Relaxed structures: W

Films of W with (111) faces were cut to different thicknesses. Each has the bulk's composition, and bare surfaces. The in-plane lattice was held at the bulk's, and all atoms relaxed.

The (111) surface of W (Im-3m), 5.5 Å film, relaxed in PBE (Quantum ESPRESSO):
6
Lattice="4.5011 0 0 -2.2505 3.898 0 0 0 17.5984" pbc="T T F"
W 0 2.599 6.835
W 2.251 1.299 7.524
W 0 0 8.2
W 0 2.599 9.398
W 2.251 1.299 10.074
W 0 0 10.763

The (111) surface of W (Im-3m), 6.4 Å film, relaxed in PBE (Quantum ESPRESSO):
7
Lattice="4.5011 0 0 -2.2505 3.898 0 0 0 18.5181" pbc="T T F"
W 0 2.599 6.709
W 2.251 1.299 7.506
W 0 0 8.285
W 0 2.599 9.259
W 2.251 1.299 10.233
W 0 0 11.012
W 0 2.599 11.809

The (111) surface of W (Im-3m), 7.4 Å film, relaxed in PBE (Quantum ESPRESSO):
8
Lattice="4.5011 0 0 -2.2505 3.898 0 0 0 19.4378" pbc="T T F"
W 0 2.599 6.754
W 2.251 1.299 7.481
W 0 0 8.186
W 0 2.599 9.29
W 2.251 1.299 10.148
W 0 0 11.252
W 0 2.599 11.957
W 2.251 1.299 12.684
